Relaxed structures: PdSeS

Films of PdSeS with (001) faces were cut to different thicknesses. Each has the bulk's composition, and bare surfaces. Indices refer to the conventional cell of the ordered crystal (P21/c). The in-plane lattice was held at the bulk's, and all atoms relaxed.

The (001) surface of PdSeS (P21/c), 5.6 Å film, relaxed in PBEsol (VASP):
12
Lattice="5.6702 0 0 0 7.6825 0 0 0 17.001" pbc="T T F"
Se 0.64 3.438 6.135
S 2.268 6.745 6.744
Pd 2.642 4.456 7.026
Se 5.023 4.864 7.501
Pd 0.136 7.166 7.595
S 3.615 0.221 7.723
S 2.209 4.062 9.278
Pd 0.018 3.324 9.406
Se 0.801 1.023 9.5
Pd 3.182 0.614 9.975
S 3.556 2.904 10.257
Se 5.184 7.279 10.866

The (001) surface of PdSeS (P21/c), 8.4 Å film, relaxed in PBEsol (VASP):
18
Lattice="5.6702 0 0 0 7.6825 0 0 0 19.7884" pbc="T T F"
Se 1.4 2.256 6.752
S 2.55 6.333 6.795
Pd 2.884 4.115 7.258
Se 5.302 4.314 7.459
Pd 0.407 6.653 7.679
S 3.942 7.535 7.813
Se 0.982 1.122 8.824
S 2.293 4.52 9.483
Pd 2.927 0 9.894
Pd 0.092 3.841 9.894
S 3.562 3.162 10.305
Se 4.873 6.56 10.965
S 1.913 0.147 11.976
Pd 5.448 1.029 12.11
Se 0.553 3.368 12.329
Pd 2.971 3.568 12.531
S 3.305 1.35 12.993
Se 4.455 5.426 13.037

The (001) surface of PdSeS (P21/c), 11.1 Å film, relaxed in PBEsol (VASP):
24
Lattice="5.6702 0 0 0 7.6825 0 0 0 22.5758" pbc="T T F"
Se 0.922 2.688 6.611
S 2.358 6.585 6.698
Pd 2.483 4.386 7.245
Se 5.035 4.456 7.294
Pd 0.204 6.814 7.543
S 3.726 0.045 7.729
Se 0.814 0.917 9.165
S 2.247 5.015 9.44
Pd 0.034 4.299 9.764
Pd 2.978 0.03 9.929
S 3.533 3.699 10.393
Se 5.233 7.16 10.67
Se 0.652 3.318 11.906
S 2.353 7.54 12.182
Pd 2.908 3.872 12.647
Pd 0.181 0.458 12.812
S 3.638 1.174 13.136
Se 5.072 4.758 13.411
S 2.16 3.886 14.847
Pd 0.012 2.973 15.033
Pd 3.403 0.545 15.331
Se 0.85 0.615 15.282
S 3.528 2.744 15.877
Se 4.964 6.529 15.964
